Lu2O (P-3m1)

Lu2O was built from Sc2O (P-3m1) by replacing Sc by Lu.

How was it computed?
Structure relaxed by r2SCAN in the program VASP. Also run on that structure: the hybrid HSE06 (VASP). Relaxed separately: PBEsol (VASP) and the machine-learned potential SevenNet-l3i5.

Computing times, on virtual CPUs of a shared Intel Xeon server
Method | k-points | One run
r2SCAN (VASP) | 14×14×8 | 4.4 min on 1 CPU
PBEsol (VASP) | 14×14×8 | 2.3 min on 1 CPU
r2SCAN+rVV10 (VASP) | 14×14×8 | 4.1 min on 2 CPUs
SCAN+rVV10 (VASP) | 14×14×8 | 2.6 min on 2 CPUs
HSE06 (VASP) | 12×12×6 | 29 min on 16 CPUs
HSE12s (VASP) | 12×12×6 | 35 min on 16 CPUs
SevenNet-l3i5 | n/a | under 1 s on 1 CPU
One run is the wall time to compute the 3-atom cell from scratch, at fixed geometry with those k-points, plus any analysis of its bands, orbitals and charges, which differs between methods. HSE06 (VASP) takes its exact exchange from every second k-point along each axis. HSE12s (VASP) takes its exact exchange from every second k-point along each axis.

The Fermi velocity is from interpolated bands, which at times puts it 10 to 20% too low. HSE06 tends to make a metal's bands too wide and its moments too large, so a GGA is often nearer to measurement. The density of states is a broadened average over interpolated bands, and can be 20% or more from the value at the Fermi level itself.

Where are the atoms?
The crystal is trigonal (P-3m1). Its primitive cell in extended XYZ format, in Å:
3
Lattice="3.4068 0 0 -1.7034 2.9504 0 0 0 5.5315" pbc="T T T"
O 0 0 0
Lu 0 1.967 1.361
Lu 1.703 0.983 4.171

What is known of its stability?
At 0 K, PBEsol finds no imaginary vibration at the zone centre.

What does the calculation predict?
Property | r2SCAN | HSE06 | PBEsol | SevenNet-l3i5
Formation energy (eV/atom) | −1.953 | n/a | −1.855 | −1.795
Volume per atom (Å³) | 18.53 | n/a | 17.99 | 16.92
Bulk modulus (GPa) | 99 | n/a | 99 | 71
Density of states at E_F (states/eV per atom) | 0.92 | 0.70 | 0.98 | n/a
Shear modulus (GPa) | 56 | n/a | 53 | 41
Debye temperature from elasticity (K) | 284 | n/a | 274 | 238
Highest phonon at Γ (cm⁻¹) | n/a | n/a | 320 | 365
Mean Fermi velocity (10⁵ m/s) | 3.3 | 4.4 | 3.1 | n/a

It has no band gap in r2SCAN, and the states at the Fermi level are mainly Lu d. It has none in HSE06 or HSE12s either.